Computed properties of RuNi3Si2 (P-3m1)

RuNi3Si2 was derived from PtNi3Si2 (P-3m1; itself made from Ni2Si by substitution) by replacing Pt by Ru.

PBE: plane-wave DFT (VASP), gave the structure
SevenNet-0: machine-learned potential, relaxed for itself

Computing times, on virtual CPUs of a shared server
Method | k-points | One run
PBE (VASP) | 11×11×7 | 2 min on 1 CPU
SevenNet-0 | n/a | under 1 s on 1 CPU
One run is the wall time to compute the 6-atom cell from scratch, at fixed geometry with those k-points, plus any analysis of its bands, orbitals and charges, which differs between methods.

A machine-learned potential finds that this structure, once disturbed, distorts and gains at least 53 meV per atom. The density of states is a broadened average over interpolated bands, and can be 20% or more from the value at the Fermi level itself. The properties listed below are for a state with no moment on Ni.

The crystal is trigonal (P-3m1). Its primitive cell in extended XYZ format, in Å:
6
Lattice="3.93 0 0 -1.965 3.4034 0 0 0 5.1826" pbc="T T T"
Si 1.965 1.134 1.36
Si 0 2.269 3.823
Ni 0 2.269 1.131
Ni 1.965 1.134 4.052
Ni 0 0 0
Ru 0 0 2.591

At 0 K, SevenNet-0 finds it unstable, with imaginary vibration in a supercell of 48 atoms (down to 63i cm⁻¹).

Property | Method and value
Formation energy (eV/atom) | PBE gives −0.487, SevenNet-0 gives −0.510
Volume per atom (Å³) | PBE gives 11.55, SevenNet-0 gives 11.65
Bulk modulus (GPa) | SevenNet-0 gives 217
Density of states at E_F (states/eV per atom) | PBE gives 0.59

It has no band gap in PBE, and the states at the Fermi level are mainly Ni d and Ru d.